Y2Au2Bi (P4/mbm)

The starting structure is a calculated one from the Alexandria database (agm003027031).

The geometry is from r2SCAN (our DFT code, 500 eV cutoff) under symmetry constraints. Single-point runs followed with EV93 (VASP). Values from PBEsol (our DFT code) and the machine-learned potential PET-OMat-S follow a separate relaxation.

Computing times, on virtual CPUs of a shared AMD EPYC server
Method | k-points | One run
r2SCAN (our DFT code) | 4×4×9 | 70 s on 1 CPU
r2SCAN (VASP) | 4×4×9 | not given
PBEsol (our DFT code) | 4×4×9 | 39 s on 1 CPU
EV93 (VASP) | 4×4×9 | not given
r2SCAN+rVV10 (our DFT code) | 4×4×9 | 44 s on 1 CPU
HSE06 (our DFT code) | 4×4×9 | 63 s on 8 CPUs
PET-OMat-S | n/a | under 1 s on 1 CPU
One run is the wall time to compute the 10-atom cell from scratch, at fixed geometry with those k-points, plus any analysis of its bands, orbitals and charges, which differs between methods.

EV93 is Engel and Vosko's GGA, whose exchange was fitted to atoms' potentials and not to energies. The density of states is a broadened average over interpolated bands, and can be 20% or more from the value at the Fermi level itself.

Property | r2SCAN | PBEsol | PET-OMat-S | EV93
Formation energy (eV/atom) | −0.904 | −0.852 | −0.827 | n/a
Volume per atom (Å³) | 24.48 | 23.76 | 24.78 | n/a
Bulk modulus (GPa) | n/a | 87 | 73 | n/a
Density of states at E_F (states/eV per atom) | 0.49 | 0.57 | n/a | 0.57
Highest phonon at Γ (cm⁻¹) | n/a | 171 | 148 | n/a

It has no band gap in r2SCAN. It has none in HSE06 either.

At 0 K, PBEsol finds no imaginary vibration at the zone centre, though PET-OMat-S finds it unstable, with imaginary vibration in a supercell of 20 atoms (down to 32i cm⁻¹).

The crystal is tetragonal (P4/mbm). Its primitive cell in POSCAR format:
Y2Au2Bi
1.0
7.9057 0 0
0 7.9057 0
0 0 3.9173
Y Au Bi
4 4 2
Direct
0.1684 0.6684 0
0.8316 0.3316 0
0.3316 0.1684 0
0.6684 0.8316 0
0.3745 0.8745 0.5
0.6255 0.1255 0.5
0.1255 0.3745 0.5
0.8745 0.6255 0.5
0 0 0.5
0.5 0.5 0.5